Relaxed structures: WMnFeGa

The Ga and W atoms of WMnFeGa were arranged in different patterns on the sites that they share. All patterns used one cell of 16 atoms with 8 of these sites, and the atoms and the lattice relaxed.

WMnFeGa (F-43m), relaxed in r2SCAN (VASP):
{"group": "F-43m", "cell": {"a": 5.825}, "sites": [["Fe", "4d", 0.25, 0.25, 0.75], ["Ga", "4b", 0, 0, 0.5], ["Mn", "4c", 0.25, 0.25, 0.25], ["W", "4a", 0, 0, 0]]}

WMnFeGa (F-43m), relaxed in N12 (VASP):
{"group": "F-43m", "cell": {"a": 5.806}, "sites": [["Fe", "4d", 0.25, 0.25, 0.75], ["Ga", "4b", 0, 0, 0.5], ["Mn", "4c", 0.25, 0.25, 0.25], ["W", "4a", 0, 0, 0]]}

WMnFeGa (P-42m), relaxed in PBEsol (Quantum ESPRESSO):
{"group": "P-42m", "cell": {"a": 5.847, "c": 5.741}, "sites": [["Fe", "4n", 0.2529, 0.2529, 0.7538], ["Ga", "1a", 0, 0, 0], ["Ga", "1b", 0.5, 0.5, 0.5], ["Ga", "2e", 0, 0.5, 0], ["Mn", "4n", 0.2463, 0.2463, 0.2551], ["W", "1c", 0, 0, 0.5], ["W", "1d", 0.5, 0.5, 0], ["W", "2f", 0, 0.5, 0.5]]}

WMnFeGa (P-42m), relaxed in N12 (VASP):
{"group": "P-42m", "cell": {"a": 5.849, "c": 5.763}, "sites": [["Fe", "4n", 0.2531, 0.2531, 0.7528], ["Ga", "1a", 0, 0, 0], ["Ga", "1b", 0.5, 0.5, 0.5], ["Ga", "2e", 0, 0.5, 0], ["Mn", "4n", 0.2462, 0.2462, 0.2561], ["W", "1c", 0, 0, 0.5], ["W", "1d", 0.5, 0.5, 0], ["W", "2f", 0, 0.5, 0.5]]}

WMnFeGa (P-42m), relaxed in AM05 (VASP):
{"group": "P-42m", "cell": {"a": 5.828, "c": 5.727}, "sites": [["Fe", "4n", 0.2531, 0.2531, 0.7539], ["Ga", "1a", 0, 0, 0], ["Ga", "1b", 0.5, 0.5, 0.5], ["Ga", "2e", 0, 0.5, 0], ["Mn", "4n", 0.2459, 0.2459, 0.256], ["W", "1c", 0, 0, 0.5], ["W", "1d", 0.5, 0.5, 0], ["W", "2f", 0, 0.5, 0.5]]}

WMnFeGa (P4222), relaxed in PBEsol (Quantum ESPRESSO):
{"group": "P4_222", "cell": {"a": 5.828, "c": 5.8}, "sites": [["Fe", "4n", 0.2518, 0.2518, 0.25], ["Ga", "2b", 0.5, 0.5, 0], ["Ga", "2c", 0, 0.5, 0], ["Mn", "4o", 0.2467, 0.2467, 0.75], ["W", "2a", 0, 0, 0], ["W", "2d", 0, 0.5, 0.5]]}

WMnFeGa (P4222), relaxed in N12 (VASP):
{"group": "P4_222", "cell": {"a": 5.837, "c": 5.813}, "sites": [["Fe", "4n", 0.2511, 0.2511, 0.25], ["Ga", "2b", 0.5, 0.5, 0], ["Ga", "2c", 0, 0.5, 0], ["Mn", "4o", 0.2455, 0.2455, 0.75], ["W", "2a", 0, 0, 0], ["W", "2d", 0, 0.5, 0.5]]}

WMnFeGa (P4222), relaxed in AM05 (VASP):
{"group": "P4_222", "cell": {"a": 5.812, "c": 5.781}, "sites": [["Fe", "4n", 0.2515, 0.2515, 0.25], ["Ga", "2b", 0.5, 0.5, 0], ["Ga", "2c", 0, 0.5, 0], ["Mn", "4o", 0.2461, 0.2461, 0.75], ["W", "2a", 0, 0, 0], ["W", "2d", 0, 0.5, 0.5]]}

WMnFeGa (P-43m), relaxed in PBEsol (Quantum ESPRESSO):
{"group": "P-43m", "cell": {"a": 5.824}, "sites": [["Fe", "4e", 0.2511, 0.2511, 0.2511], ["Ga", "1b", 0.5, 0.5, 0.5], ["Ga", "3c", 0, 0.5, 0.5], ["Mn", "4e", 0.2452, 0.2452, 0.7548], ["W", "1a", 0, 0, 0], ["W", "3d", 0, 0, 0.5]]}

WMnFeGa (P-43m), relaxed in N12 (VASP):
{"group": "P-43m", "cell": {"a": 5.834}, "sites": [["Fe", "4e", 0.2506, 0.2506, 0.2506], ["Ga", "1b", 0.5, 0.5, 0.5], ["Ga", "3c", 0, 0.5, 0.5], ["Mn", "4e", 0.244, 0.244, 0.756], ["W", "1a", 0, 0, 0], ["W", "3d", 0, 0, 0.5]]}

WMnFeGa (P-43m), relaxed in AM05 (VASP):
{"group": "P-43m", "cell": {"a": 5.807}, "sites": [["Fe", "4e", 0.2507, 0.2507, 0.2507], ["Ga", "1b", 0.5, 0.5, 0.5], ["Ga", "3c", 0, 0.5, 0.5], ["Mn", "4e", 0.2445, 0.2445, 0.7555], ["W", "1a", 0, 0, 0], ["W", "3d", 0, 0, 0.5]]}
